Trigonal Sn3ReS6Se2 from first principles

This crystal was built from Mo3ReS6Se2 (P3m1; itself made from MoS2 by substitution) by replacing Mo by Sn.

How was it computed?
We optimised the atoms and lattice with plane-wave PBE+D3(BJ) in GPAW, keeping the symmetry.

Computing times, on virtual CPUs of a shared server
Method | k-points | One run
PBE+D3(BJ) (GPAW) | 13×13×2 | 2.1 min on 8 CPUs
One run is the wall time to compute the 12-atom cell from scratch, at fixed geometry with those k-points, plus any analysis of its bands, orbitals and charges, which differs between methods.

A machine-learned potential finds that this structure, once disturbed, distorts and gains at least 178 meV per atom. The density of states is a broadened average over interpolated bands, and can be 20% or more from the value at the Fermi level itself. The formation energy's elemental references include the S8 molecule.

Where are the atoms?
data_Sn3ReS6Se2
_symmetry_space_group_name_H-M 'P3m1'
_symmetry_Int_Tables_number 156
_cell_length_a 3.53
_cell_length_b 3.53
_cell_length_c 23.619
_cell_angle_alpha 90
_cell_angle_beta 90
_cell_angle_gamma 120
loop_
_atom_site_label
_atom_site_fract_x
_atom_site_fract_y
_atom_site_fract_z
S1 0.6667 0.3333 0.3133
S2 0.3333 0.6667 0.1973
S3 0.3333 0.6667 0.0601
S4 0.6667 0.3333 0.8075
S5 0.6667 0.3333 0.945
S6 0.3333 0.6667 0.5508
Se1 0.6667 0.3333 0.4361
Se2 0.3333 0.6667 0.6946
Sn1 0.6667 0.3333 0.1283
Sn2 0.6667 0.3333 0.6199
Sn3 0.3333 0.6667 0.8767
Re1 0.3333 0.6667 0.3705

What does the calculation predict?
Property | PBE+D3(BJ)
Formation energy (eV/atom) | −0.220
Volume per atom (Å³) | 21.24
Density of states within 0.4 eV of E_F (states/eV per atom) | 0.26

It has no band gap in PBE+D3(BJ), and the states at the Fermi level are mainly Re d.